Relaxed structures: TiPtAl2

In TiPtAl2, every Pt atom was replaced by Co or Cu. Each began in the structure of TiPtAl2, and the atoms and the lattice relaxed within its symmetry.

TiPtAl2 (P4/mmm), relaxed in TPSS (VASP):
{"group": "P4/mmm", "cell": {"a": 2.91, "c": 7.203}, "sites": [["Al", "2h", 0.5, 0.5, 0.2664], ["Pt", "1b", 0, 0, 0.5], ["Ti", "1a", 0, 0, 0]]}

TiPtAl2 (P4/mmm), relaxed in mBEEF (VASP):
{"group": "P4/mmm", "cell": {"a": 2.894, "c": 7.153}, "sites": [["Al", "2h", 0.5, 0.5, 0.2711], ["Pt", "1b", 0, 0, 0.5], ["Ti", "1a", 0, 0, 0]]}

TiCoAl2 (P4/mmm), relaxed in r2SCAN (VASP):
{"group": "P4/mmm", "cell": {"a": 2.811, "c": 6.886}, "sites": [["Al", "2h", 0.5, 0.5, 0.2927], ["Co", "1b", 0, 0, 0.5], ["Ti", "1a", 0, 0, 0]]}

TiCoAl2 (P4/mmm), relaxed in PBEsol (VASP):
{"group": "P4/mmm", "cell": {"a": 2.807, "c": 6.847}, "sites": [["Al", "2h", 0.5, 0.5, 0.2916], ["Co", "1b", 0, 0, 0.5], ["Ti", "1a", 0, 0, 0]]}

TiCoAl2 (P4/mmm), relaxed in TPSS (VASP):
{"group": "P4/mmm", "cell": {"a": 2.815, "c": 6.866}, "sites": [["Al", "2h", 0.5, 0.5, 0.2911], ["Co", "1b", 0, 0, 0.5], ["Ti", "1a", 0, 0, 0]]}

TiCoAl2 (P4/mmm), relaxed in mBEEF (VASP):
{"group": "P4/mmm", "cell": {"a": 2.798, "c": 6.9}, "sites": [["Al", "2h", 0.5, 0.5, 0.2929], ["Co", "1b", 0, 0, 0.5], ["Ti", "1a", 0, 0, 0]]}

TiCuAl2 (P4/mmm), relaxed in r2SCAN (VASP):
{"group": "P4/mmm", "cell": {"a": 2.859, "c": 7.069}, "sites": [["Al", "2h", 0.5, 0.5, 0.2767], ["Cu", "1b", 0, 0, 0.5], ["Ti", "1a", 0, 0, 0]]}

TiCuAl2 (P4/mmm), relaxed in TPSS (VASP):
{"group": "P4/mmm", "cell": {"a": 2.856, "c": 7.072}, "sites": [["Al", "2h", 0.5, 0.5, 0.2744], ["Cu", "1b", 0, 0, 0.5], ["Ti", "1a", 0, 0, 0]]}

TiCuAl2 (P4/mmm), relaxed in mBEEF (VASP):
{"group": "P4/mmm", "cell": {"a": 2.853, "c": 7.058}, "sites": [["Al", "2h", 0.5, 0.5, 0.2763], ["Cu", "1b", 0, 0, 0.5], ["Ti", "1a", 0, 0, 0]]}

TiCuAl2 (P4/mmm), held on the lattice of TiPtAl2, relaxed in r2SCAN (VASP):
{"group": "P4/mmm", "cell": {"a": 2.908, "c": 7.2}, "sites": [["Al", "2h", 0.5, 0.5, 0.2767], ["Cu", "1b", 0, 0, 0.5], ["Ti", "1a", 0, 0, 0]]}

TiCuAl2 (P4/mmm), held on the lattice of TiPtAl2, relaxed in PBEsol (VASP):
{"group": "P4/mmm", "cell": {"a": 2.896, "c": 7.178}, "sites": [["Al", "2h", 0.5, 0.5, 0.2749], ["Cu", "1b", 0, 0, 0.5], ["Ti", "1a", 0, 0, 0]]}

TiCuAl2 (P4/mmm), held on the lattice of TiPtAl2, relaxed in TPSS (VASP):
{"group": "P4/mmm", "cell": {"a": 2.91, "c": 7.204}, "sites": [["Al", "2h", 0.5, 0.5, 0.2743], ["Cu", "1b", 0, 0, 0.5], ["Ti", "1a", 0, 0, 0]]}

TiCuAl2 (P4/mmm), held on the lattice of TiPtAl2, relaxed in mBEEF (VASP):
{"group": "P4/mmm", "cell": {"a": 2.894, "c": 7.154}, "sites": [["Al", "2h", 0.5, 0.5, 0.2764], ["Cu", "1b", 0, 0, 0.5], ["Ti", "1a", 0, 0, 0]]}
